Relaxed structures: Fe3Ge2

The amount of Al in Fe3Ge2 was varied, by putting it in place of one Fe atom (next to 6 Fe and 5 Ge) in cells of 30, 15 and 10 atoms. In each cell the atoms and the lattice relaxed.

Fe3Ge2 (P-6m2), spin-polarized, relaxed in PBEsol:
{"group": "P-6m2", "cell": {"a": 3.94, "c": 4.829}, "sites": [["Fe", "1e", "2/3", "1/3", 0], ["Fe", "2g", 0, 0, 0.2536], ["Ge", "1c", "1/3", "2/3", 0], ["Ge", "1f", "2/3", "1/3", 0.5]]}

Al substituting for Fe (next to 6 Fe and 5 Ge) in Fe3Ge2 (P-6m2), 5.56% Al, spin-polarized, relaxed in PBEsol:
{"group": "P-62m", "cell": {"a": 6.839, "c": 9.696}, "sites": [["Al", "1a", 0, 0, 0], ["Fe", "1b", 0, 0, 0.5], ["Fe", "2c", "1/3", "2/3", 0], ["Fe", "2d", "1/3", "2/3", 0.5], ["Fe", "6i", 0, 0.6627, 0.3734], ["Fe", "6i", 0, 0.6759, 0.1274], ["Ge", "2e", 0, 0, 0.2598], ["Ge", "3f", 0, 0.3482, 0], ["Ge", "3g", 0, 0.3313, 0.5], ["Ge", "4h", "1/3", "2/3", 0.2473]]}

Al substituting for Fe (next to 6 Fe and 5 Ge) in Fe3Ge2 (P-6m2), 11.1% Al, spin-polarized, relaxed in PBEsol:
{"group": "R32", "cell": {"a": 6.859, "c": 14.585}, "sites": [["Al", "3b", 0, 0, 0.5], ["Fe", "6c", 0, 0, 0.1615], ["Fe", "18f", 0.001, 0.3229, 0.5846], ["Ge", "3a", 0, 0, 0], ["Ge", "6c", 0, 0, 0.3242], ["Ge", "9e", 0, 0.6512, 0.5]]}

Al substituting for Fe (next to 6 Fe and 5 Ge) in Fe3Ge2 (P-6m2), 16.7% Al, spin-polarized, relaxed in PBEsol:
10
Lattice="3.9488 0 0 -1.9744 3.4198 0 0 0 9.9691" pbc="T T T"
Ge 0.016 2.27 0.791
Fe -1.958 3.41 1.204
Ge 1.991 1.13 2.547
Fe -1.958 3.41 3.712
Fe 1.991 1.13 4.88
Ge 0.016 2.27 5.006
Fe -1.958 3.41 6.172
Ge 1.991 1.13 7.263
Fe -1.958 3.41 8.571
Al 1.991 1.13 9.706
